Relaxed structures: Ga3Al3N3As2P

In Ga3Al3N3As2P, one Ga atom in 9 (3-fold site) was replaced by Si or Zn. All runs used one cell of 36 atoms, in which the atoms and the lattice relaxed.

Ga3Al3N3As2P (P31m), relaxed in r2SCAN (VASP):
{"group": "P31m", "cell": {"a": 6.169, "c": 5.896}, "sites": [["Al", "3c", 0, 0.6751, 0.9505], ["As", "2b", "1/3", "2/3", 0.131], ["Ga", "1a", 0, 0, 0.5293], ["Ga", "2b", "1/3", "2/3", 0.5405], ["N", "3c", 0, 0.6703, 0.6323], ["P", "1a", 0, 0, 0.1294]]}

Si substituting for Ga (3-fold site) in Ga3Al3N3As2P (P31m), 1 in 9, relaxed in r2SCAN (VASP):
{"group": "R3", "cell": {"a": 11.19, "c": 17.073}, "sites": [["Al", "9b", 0.2015, 0.7712, 0.3171], ["Al", "9b", 0.2071, 0.1186, 0.9784], ["Al", "9b", 0.2187, 0.4421, 0.9924], ["As", "3a", 0, 0, 0.0519], ["As", "3a", 0, 0, 0.3835], ["As", "3a", 0, 0, 0.6971], ["As", "9b", 0, 0.3464, 0.37], ["Ga", "3a", 0, 0, 0.1911], ["Ga", "3a", 0, 0, 0.5259], ["Ga", "9b", 0.0387, 0.7051, 0.8442], ["Ga", "9b", 0.0427, 0.2836, 0.1679], ["N", "9b", 0.1623, 0.1398, 0.8772], ["N", "9b", 0.1647, 0.7784, 0.2121], ["N", "9b", 0.2035, 0.0942, 0.2158], ["P", "9b", 0.0013, 0.6743, 0.0427], ["Si", "3a", 0, 0, 0.8472]]}

Si substituting for Ga (3-fold site) in Ga3Al3N3As2P (P31m), 1 in 9, relaxed in PBEsol (VASP):
{"group": "R3", "cell": {"a": 11.144, "c": 17.175}, "sites": [["Al", "9b", 0.1998, 0.7682, 0.3159], ["Al", "9b", 0.2062, 0.1172, 0.9778], ["Al", "9b", 0.2177, 0.4416, 0.9915], ["As", "3a", 0, 0, 0.0542], ["As", "3a", 0, 0, 0.3829], ["As", "3a", 0, 0, 0.7007], ["As", "9b", 0.0021, 0.3485, 0.3707], ["Ga", "3a", 0, 0, 0.194], ["Ga", "3a", 0, 0, 0.5261], ["Ga", "9b", 0.0399, 0.7065, 0.8446], ["Ga", "9b", 0.045, 0.2834, 0.1672], ["N", "9b", 0.162, 0.7767, 0.2115], ["N", "9b", 0.1623, 0.1409, 0.8773], ["N", "9b", 0.2044, 0.0937, 0.2152], ["P", "9b", 0.0016, 0.676, 0.0436], ["Si", "3a", 0, 0, 0.8463]]}

Zn substituting for Ga (3-fold site) in Ga3Al3N3As2P (P31m), 1 in 9, relaxed in r2SCAN (VASP):
{"group": "R3", "cell": {"a": 10.622, "c": 17.804}, "sites": [["Al", "9b", 0.2149, 0.7766, 0.649], ["Al", "9b", 0.2166, 0.775, 0.9819], ["Al", "9b", 0.218, 0.7736, 0.316], ["As", "3a", 0, 0, 0.0419], ["As", "3a", 0, 0, 0.3775], ["As", "3a", 0, 0, 0.713], ["As", "9b", 0.0003, 0.3328, 0.378], ["Ga", "3a", 0, 0, 0.1788], ["Ga", "3a", 0, 0, 0.514], ["Ga", "9b", 0.002, 0.6643, 0.1767], ["Ga", "9b", 0.0024, 0.3308, 0.5139], ["N", "9b", 0.2128, 0.7841, 0.5451], ["N", "9b", 0.2198, 0.7767, 0.8767], ["N", "9b", 0.2205, 0.7766, 0.2107], ["P", "9b", 0.0004, 0.6677, 0.3772], ["Zn", "3a", 0, 0, 0.8492]]}

Zn substituting for Ga (3-fold site) in Ga3Al3N3As2P (P31m), 1 in 9, relaxed in PBEsol (VASP):
{"group": "R3", "cell": {"a": 10.564, "c": 17.902}, "sites": [["Al", "9b", 0.2147, 0.7761, 0.6483], ["Al", "9b", 0.2162, 0.775, 0.981], ["Al", "9b", 0.2182, 0.7731, 0.315], ["As", "3a", 0, 0, 0.0433], ["As", "3a", 0, 0, 0.3781], ["As", "3a", 0, 0, 0.7148], ["As", "9b", 0.0004, 0.3342, 0.0454], ["Ga", "3a", 0, 0, 0.1798], ["Ga", "3a", 0, 0, 0.5144], ["Ga", "9b", 0.0016, 0.6646, 0.177], ["Ga", "9b", 0.0017, 0.3375, 0.1813], ["N", "9b", 0.2135, 0.7831, 0.5444], ["N", "9b", 0.2195, 0.7769, 0.876], ["N", "9b", 0.2204, 0.7767, 0.2099], ["P", "9b", 0.0005, 0.6659, 0.0446], ["Zn", "3a", 0, 0, 0.851]]}
